Relaxed structures: RhAuCu4

In RhAuCu4, every Au atom was replaced by Li, Zn or Ag. Each began in the structure of RhAuCu4, and the atoms and the lattice relaxed within its symmetry.

RhAuCu4 (F-43m), relaxed in optB86b-vdW (VASP):
{"group": "F-43m", "cell": {"a": 6.772}, "sites": [["Au", "4c", 0.25, 0.25, 0.25], ["Cu", "16e", 0.1254, 0.1254, 0.6254], ["Rh", "4a", 0, 0, 0]]}

RhAuCu4 (F-43m), relaxed in LAK (VASP):
{"group": "F-43m", "cell": {"a": 6.896}, "sites": [["Au", "4c", 0.25, 0.25, 0.25], ["Cu", "16e", 0.1254, 0.1254, 0.6254], ["Rh", "4a", 0, 0, 0]]}

RhAuCu4 (F-43m), relaxed in MS-B86bl (VASP):
{"group": "F-43m", "cell": {"a": 6.727}, "sites": [["Au", "4c", 0.25, 0.25, 0.25], ["Cu", "16e", 0.1254, 0.1254, 0.6254], ["Rh", "4a", 0, 0, 0]]}

RhAuCu4 (F-43m), relaxed in HSE06 (our DFT code):
{"group": "F-43m", "cell": {"a": 6.79}, "sites": [["Au", "4c", 0.25, 0.25, 0.25], ["Cu", "16e", 0.1254, 0.1254, 0.6254], ["Rh", "4a", 0, 0, 0]]}

RhAuCu4 (F-43m), relaxed in HISS (our DFT code):
{"group": "F-43m", "cell": {"a": 6.778}, "sites": [["Au", "4c", 0.25, 0.25, 0.25], ["Cu", "16e", 0.1254, 0.1254, 0.6254], ["Rh", "4a", 0, 0, 0]]}

RhAuCu4 (F-43m), relaxed in vdW-DF-cx (SIESTA):
{"group": "F-43m", "cell": {"a": 6.742}, "sites": [["Au", "4c", 0.25, 0.25, 0.25], ["Cu", "16e", 0.1253, 0.1253, 0.6253], ["Rh", "4a", 0, 0, 0]]}

RhLiCu4 (F-43m), relaxed in PBEsol (our DFT code):
{"group": "F-43m", "cell": {"a": 6.665}, "sites": [["Cu", "16e", 0.1251, 0.1251, 0.6251], ["Li", "4c", 0.25, 0.25, 0.25], ["Rh", "4a", 0, 0, 0]]}

RhLiCu4 (F-43m), relaxed in optB86b-vdW (VASP):
{"group": "F-43m", "cell": {"a": 6.726}, "sites": [["Cu", "16e", 0.125, 0.125, 0.625], ["Li", "4c", 0.25, 0.25, 0.25], ["Rh", "4a", 0, 0, 0]]}

RhLiCu4 (F-43m), relaxed in LAK (VASP):
{"group": "F-43m", "cell": {"a": 6.84}, "sites": [["Cu", "16e", 0.125, 0.125, 0.625], ["Li", "4c", 0.25, 0.25, 0.25], ["Rh", "4a", 0, 0, 0]]}

RhLiCu4 (F-43m), relaxed in MS-B86bl (VASP):
{"group": "F-43m", "cell": {"a": 6.693}, "sites": [["Cu", "16e", 0.1251, 0.1251, 0.6251], ["Li", "4c", 0.25, 0.25, 0.25], ["Rh", "4a", 0, 0, 0]]}

RhLiCu4 (F-43m), relaxed in HSE06 (our DFT code):
{"group": "F-43m", "cell": {"a": 6.761}, "sites": [["Cu", "16e", 0.1251, 0.1251, 0.6251], ["Li", "4c", 0.25, 0.25, 0.25], ["Rh", "4a", 0, 0, 0]]}

RhLiCu4 (F-43m), relaxed in HISS (our DFT code):
{"group": "F-43m", "cell": {"a": 6.757}, "sites": [["Cu", "16e", 0.1251, 0.1251, 0.6251], ["Li", "4c", 0.25, 0.25, 0.25], ["Rh", "4a", 0, 0, 0]]}

RhLiCu4 (F-43m), relaxed in vdW-DF-cx (SIESTA):
{"group": "F-43m", "cell": {"a": 6.698}, "sites": [["Cu", "16e", 0.125, 0.125, 0.625], ["Li", "4c", 0.25, 0.25, 0.25], ["Rh", "4a", 0, 0, 0]]}

RhZnCu4 (F-43m), relaxed in PBEsol (our DFT code):
{"group": "F-43m", "cell": {"a": 6.65}, "sites": [["Cu", "16e", 0.125, 0.125, 0.625], ["Rh", "4a", 0, 0, 0], ["Zn", "4c", 0.25, 0.25, 0.25]]}

RhZnCu4 (F-43m), relaxed in optB86b-vdW (VASP):
{"group": "F-43m", "cell": {"a": 6.712}, "sites": [["Cu", "16e", 0.125, 0.125, 0.625], ["Rh", "4a", 0, 0, 0], ["Zn", "4c", 0.25, 0.25, 0.25]]}

RhZnCu4 (F-43m), relaxed in LAK (VASP):
{"group": "F-43m", "cell": {"a": 6.817}, "sites": [["Cu", "16e", 0.125, 0.125, 0.625], ["Rh", "4a", 0, 0, 0], ["Zn", "4c", 0.25, 0.25, 0.25]]}

RhZnCu4 (F-43m), relaxed in MS-B86bl (VASP):
{"group": "F-43m", "cell": {"a": 6.675}, "sites": [["Cu", "16e", 0.125, 0.125, 0.625], ["Rh", "4a", 0, 0, 0], ["Zn", "4c", 0.25, 0.25, 0.25]]}

RhZnCu4 (F-43m), relaxed in HSE06 (our DFT code):
{"group": "F-43m", "cell": {"a": 6.741}, "sites": [["Cu", "16e", 0.1251, 0.1251, 0.6251], ["Rh", "4a", 0, 0, 0], ["Zn", "4c", 0.25, 0.25, 0.25]]}

RhZnCu4 (F-43m), relaxed in HISS (our DFT code):
{"group": "F-43m", "cell": {"a": 6.726}, "sites": [["Cu", "16e", 0.1251, 0.1251, 0.6251], ["Rh", "4a", 0, 0, 0], ["Zn", "4c", 0.25, 0.25, 0.25]]}

RhZnCu4 (F-43m), relaxed in vdW-DF-cx (SIESTA):
{"group": "F-43m", "cell": {"a": 6.671}, "sites": [["Cu", "16e", 0.1249, 0.1249, 0.6249], ["Rh", "4a", 0, 0, 0], ["Zn", "4c", 0.25, 0.25, 0.25]]}

RhAgCu4 (F-43m), relaxed in PBEsol (our DFT code):
{"group": "F-43m", "cell": {"a": 6.713}, "sites": [["Ag", "4c", 0.25, 0.25, 0.25], ["Cu", "16e", 0.1253, 0.1253, 0.6253], ["Rh", "4a", 0, 0, 0]]}

RhAgCu4 (F-43m), relaxed in optB86b-vdW (VASP):
{"group": "F-43m", "cell": {"a": 6.775}, "sites": [["Ag", "4c", 0.25, 0.25, 0.25], ["Cu", "16e", 0.1253, 0.1253, 0.6253], ["Rh", "4a", 0, 0, 0]]}

RhAgCu4 (F-43m), relaxed in LAK (VASP):
{"group": "F-43m", "cell": {"a": 6.912}, "sites": [["Ag", "4c", 0.25, 0.25, 0.25], ["Cu", "16e", 0.1254, 0.1254, 0.6254], ["Rh", "4a", 0, 0, 0]]}

RhAgCu4 (F-43m), relaxed in MS-B86bl (VASP):
{"group": "F-43m", "cell": {"a": 6.742}, "sites": [["Ag", "4c", 0.25, 0.25, 0.25], ["Cu", "16e", 0.1254, 0.1254, 0.6254], ["Rh", "4a", 0, 0, 0]]}

RhAgCu4 (F-43m), relaxed in HSE06 (our DFT code):
{"group": "F-43m", "cell": {"a": 6.808}, "sites": [["Ag", "4c", 0.25, 0.25, 0.25], ["Cu", "16e", 0.1254, 0.1254, 0.6254], ["Rh", "4a", 0, 0, 0]]}

RhAgCu4 (F-43m), relaxed in HISS (our DFT code):
{"group": "F-43m", "cell": {"a": 6.799}, "sites": [["Ag", "4c", 0.25, 0.25, 0.25], ["Cu", "16e", 0.1254, 0.1254, 0.6254], ["Rh", "4a", 0, 0, 0]]}

RhAgCu4 (F-43m), relaxed in vdW-DF-cx (SIESTA):
{"group": "F-43m", "cell": {"a": 6.742}, "sites": [["Ag", "4c", 0.25, 0.25, 0.25], ["Cu", "16e", 0.1253, 0.1253, 0.6253], ["Rh", "4a", 0, 0, 0]]}

RhZnCu4 (F-43m), held on the lattice of RhAuCu4, relaxed in r2SCAN (our DFT code):
{"group": "F-43m", "cell": {"a": 6.743}, "sites": [["Cu", "16e", 0.125, 0.125, 0.625], ["Rh", "4a", 0, 0, 0], ["Zn", "4c", 0.25, 0.25, 0.25]]}

RhZnCu4 (F-43m), held on the lattice of RhAuCu4, relaxed in PBEsol (our DFT code):
{"group": "F-43m", "cell": {"a": 6.71}, "sites": [["Cu", "16e", 0.125, 0.125, 0.625], ["Rh", "4a", 0, 0, 0], ["Zn", "4c", 0.25, 0.25, 0.25]]}

RhZnCu4 (F-43m), held on the lattice of RhAuCu4, relaxed in optB86b-vdW (VASP):
{"group": "F-43m", "cell": {"a": 6.772}, "sites": [["Cu", "16e", 0.125, 0.125, 0.625], ["Rh", "4a", 0, 0, 0], ["Zn", "4c", 0.25, 0.25, 0.25]]}

RhZnCu4 (F-43m), held on the lattice of RhAuCu4, relaxed in LAK (VASP):
{"group": "F-43m", "cell": {"a": 6.896}, "sites": [["Cu", "16e", 0.125, 0.125, 0.625], ["Rh", "4a", 0, 0, 0], ["Zn", "4c", 0.25, 0.25, 0.25]]}

RhZnCu4 (F-43m), held on the lattice of RhAuCu4, relaxed in MS-B86bl (VASP):
{"group": "F-43m", "cell": {"a": 6.727}, "sites": [["Cu", "16e", 0.125, 0.125, 0.625], ["Rh", "4a", 0, 0, 0], ["Zn", "4c", 0.25, 0.25, 0.25]]}

RhZnCu4 (F-43m), held on the lattice of RhAuCu4, relaxed in HSE06 (our DFT code):
{"group": "F-43m", "cell": {"a": 6.79}, "sites": [["Cu", "16e", 0.1251, 0.1251, 0.6251], ["Rh", "4a", 0, 0, 0], ["Zn", "4c", 0.25, 0.25, 0.25]]}

RhZnCu4 (F-43m), held on the lattice of RhAuCu4, relaxed in HISS (our DFT code):
{"group": "F-43m", "cell": {"a": 6.778}, "sites": [["Cu", "16e", 0.1251, 0.1251, 0.6251], ["Rh", "4a", 0, 0, 0], ["Zn", "4c", 0.25, 0.25, 0.25]]}

RhZnCu4 (F-43m), held on the lattice of RhAuCu4, relaxed in vdW-DF-cx (SIESTA):
{"group": "F-43m", "cell": {"a": 6.742}, "sites": [["Cu", "16e", 0.1249, 0.1249, 0.6249], ["Rh", "4a", 0, 0, 0], ["Zn", "4c", 0.25, 0.25, 0.25]]}
